Relaxed structures: ErCu2Si2

Films of ErCu2Si2 with (100) faces were cut to different thicknesses. Each has the bulk's composition, and bare surfaces. The in-plane lattice was held at the bulk's, and all atoms relaxed.

ErCu2Si2 (I4/mmm), spin-polarized, relaxed in PBEsol:
{"group": "I4/mmm", "cell": {"a": 3.922, "c": 9.863}, "sites": [["Cu", "4d", 0, 0.5, 0.25], ["Er", "2a", 0, 0, 0], ["Si", "4e", 0, 0, 0.3821]]}

The (100) surface of ErCu2Si2 (I4/mmm), 3.9 Å film, spin-polarized, relaxed in PBEsol:
10
Lattice="9.8634 0 0 0 3.9222 0 0 0 14.9611" pbc="T T F"
Si 1.197 1.961 6.368
Si 8.666 1.961 6.368
Cu 2.406 0 6.678
Cu 7.457 0 6.678
Er 4.932 1.961 6.698
Er 0 0 8.263
Cu 2.526 1.961 8.284
Cu 7.338 1.961 8.284
Si 3.735 0 8.593
Si 6.129 0 8.593

The (100) surface of ErCu2Si2 (I4/mmm), 5.9 Å film, spin-polarized, relaxed in PBEsol:
15
Lattice="9.8634 0 0 0 3.9222 0 0 0 16.9222" pbc="T T F"
Si 1.172 1.961 6.34
Si 8.691 1.961 6.34
Cu 2.356 0 6.629
Cu 7.508 0 6.629
Er 4.932 1.961 6.569
Er 0 0 8.461
Si 3.752 0 8.461
Si 6.112 0 8.461
Cu 2.411 1.961 8.461
Cu 7.452 1.961 8.461
Cu 2.356 0 10.294
Cu 7.508 0 10.294
Er 4.932 1.961 10.353
Si 1.172 1.961 10.582
Si 8.691 1.961 10.582

The (100) surface of ErCu2Si2 (I4/mmm), 7.8 Å film, spin-polarized, relaxed in PBEsol:
20
Lattice="9.8634 0 0 0 3.9222 0 0 0 18.8833" pbc="T T F"
Si 1.17 1.961 6.363
Si 8.693 1.961 6.363
Cu 2.356 0 6.644
Cu 7.508 0 6.644
Er 4.932 1.961 6.581
Cu 2.452 1.961 8.429
Cu 7.412 1.961 8.429
Er 0 0 8.459
Si 3.769 0 8.466
Si 6.095 0 8.466
Si 1.163 1.961 10.418
Er 4.932 1.961 10.425
Si 8.7 1.961 10.418
Cu 2.48 0 10.455
Cu 7.383 0 10.455
Cu 2.576 1.961 12.24
Cu 7.287 1.961 12.24
Er 0 0 12.302
Si 3.761 0 12.52
Si 6.102 0 12.52
